SrCuGa2Sn (Imm2)

SrCuGa2Sn was modelled from SrAuGa2Sn (Imm2) by replacing Au by Cu.

Method
PBEsol: plane-wave DFT (our DFT code), gave the structure
SevenNet-l3i5: machine-learned potential, relaxed for itself

Computing times, on virtual CPUs of a shared AMD EPYC server
Method | k-points | One run
PBEsol (our DFT code) | 9×9×9 | 73 s on 1 CPU
r2SCAN (our DFT code) | 9×9×9 | 1.9 min on 1 CPU
MGGAC (VASP) | 9×9×9 | not given
HSE06 (our DFT code) | 7×7×7 | 96 s on 4 CPUs
HISS (our DFT code) | 7×7×7 | 1.7 min on 4 CPUs
SevenNet-l3i5 | n/a | under 1 s on 1 CPU
One run is the wall time to compute the 5-atom cell from scratch, at fixed geometry with those k-points, plus any analysis of its bands, orbitals and charges, which differs between methods.

The plasma energy is the unscreened one, from the bands' slopes on the Fermi surface, which was sampled on a fine grid of its own, and not on the k-mesh. It is not the plasmon's energy, which is shifted by transitions between bands. Among metals that have been measured, Drude fits to optical data mostly come within 10% of such values for simple and noble metals. They are up to about 40% lower for transition metals and their compounds, and lower still for strongly correlated ones. The mean over directions is a root mean square. The resistivity is only the part that phonons cause in a perfect, ordered crystal, by the Boltzmann equation with harmonic phonons and no thermal expansion. In tests, half of 74 compounds measured 1.1 to 2 times r2SCAN's value, or 1.2 to 2.1 times PBEsol's, in part from their defects. A quarter measured more, carbides often several times as much, and a few about a third less than was computed. The mean over directions is the inverse of the mean conductivity, and is near a polycrystal's value.

Structure
The crystal is orthorhombic, Imm2 (No. 44), with a = 4.355 Å, b = 4.415 Å, c = 10.936 Å. Its sites are Ga 2a (0, 0, 0.6003), 2b (1/2, 0, 0.2595); Sr 2a (0, 0, 0.0058); Sn 2b (0, 1/2, 0.2582); Cu 2a (0, 0, 0.3812).

Properties
Formation energy (eV/atom): PBEsol gives −0.411, SevenNet-l3i5 gives −0.382
Volume per atom (Å³): PBEsol gives 21.03, SevenNet-l3i5 gives 22.06
Resistivity from phonons at 300 K (mean over directions), in μΩ cm: PBEsol gives 17.1
Drude plasma energy (mean over directions), in eV: PBEsol gives 5.71

It has no band gap in PBEsol. It has none in HSE06 or HISS either. Local-orbital BLYP in the program SIESTA disagrees on the volume per atom, giving 24.18 Å³.

Stability
At 0 K, PBEsol finds no imaginary vibration in a supercell of 135 atoms.